Relaxed structures: InGaPAs

In strained InGaPAs, one Ga atom in 8 was replaced by Ge or Sn. All runs used one cell of 32 atoms, in which the atoms and the lattice normal to the strained plane relaxed.

InGaPAs (C222), under -2.4% of biaxial strain in the (110) plane (on the ordered crystal's own axes), relaxed in PBE:
{"group": "C222", "cell": {"a": 5.696, "b": 5.969, "c": 11.464}, "sites": [["As", "4j", 0, 0.5, 0.2697], ["Ga", "4k", 0.25, 0.25, 0.3886], ["In", "4k", 0.25, 0.25, 0.8702], ["P", "2a", 0, 0, 0], ["P", "2d", 0, 0, 0.5]]}

Ge substituting for Ga in InGaPAs (C222), under -2.4% of biaxial strain in the (110) plane (on the ordered crystal's own axes), 1 in 8, relaxed in PBE:
32
Lattice="0 5.6804 5.9956 0 5.7113 -6.0249 -11.4645 -5.6959 0.0146" pbc="T T T"
Ga -7.009 1.435 -4.513
Ge -4.499 4.283 -4.519
P -11.453 -2.837 -2.994
As -8.37 0.014 -3.004
P -5.728 2.826 -2.979
As -3.085 5.712 -3.011
P -0.003 8.544 -3.029
Ga -7.01 -1.42 -1.506
In -9.981 1.428 -1.506
Ga -4.463 1.428 -1.506
Ga -7.01 4.275 -1.506
In -1.485 4.265 -1.506
Ga -4.481 7.124 -1.521
As -8.364 -2.84 0.011
P -5.728 0.03 -0.034
As -8.37 2.842 -0.009
As -3.094 2.847 -0.011
P -11.453 5.693 -0.019
P -5.731 5.693 -0.01
P -0.003 5.703 -0.013
As -3.085 8.536 -0.031
In -9.985 -1.428 1.506
Ga -7.009 1.42 1.501
In -1.488 1.42 1.479
In -9.969 4.268 1.492
Ga -4.45 4.268 1.492
In -1.488 7.116 1.504
As -8.364 -0.016 3.002
P -5.731 2.843 2.993
As -3.094 5.689 2.994
In -9.964 1.412 4.504
In -1.485 4.271 4.489

Sn substituting for Ga in InGaPAs (C222), under -2.4% of biaxial strain in the (110) plane (on the ordered crystal's own axes), 1 in 8, relaxed in PBE:
32
Lattice="0 5.6958 6.0732 0 5.696 -6.0733 -11.4645 -5.6959 0.0001" pbc="T T T"
Ga -7.035 1.39 -4.562
Sn -4.445 4.272 -4.555
As -8.41 -0.01 -3.049
P -0.007 2.842 -3.025
P -5.822 2.768 -2.947
As -2.994 5.787 -2.941
Ga -7.035 -1.434 -1.561
In -9.977 1.424 -1.518
Ga -4.456 1.424 -1.518
In -1.455 4.249 -1.47
Ga -7.035 4.282 -1.476
Ga -4.507 7.12 -1.518
P -5.822 0.08 -0.09
As -2.994 8.453 -0.096
As -8.355 -2.852 -0.007
P -11.429 -0.011 0.018
As -3.105 2.846 0.003
As -8.41 2.858 0.012
P -5.736 5.689 0.013
In -9.929 -1.424 1.518
Ga -7.035 1.458 1.526
In -1.457 1.462 1.495
In -10.014 4.272 1.518
Ga -4.459 4.272 1.518
In -1.457 7.082 1.542
P -11.429 -2.837 3.019
As -8.355 0.004 3.044
P -5.736 2.855 3.024
As -3.105 5.698 3.034
In -1.455 4.294 4.506
In -9.965 1.424 4.555
P -0.007 5.701 6.061
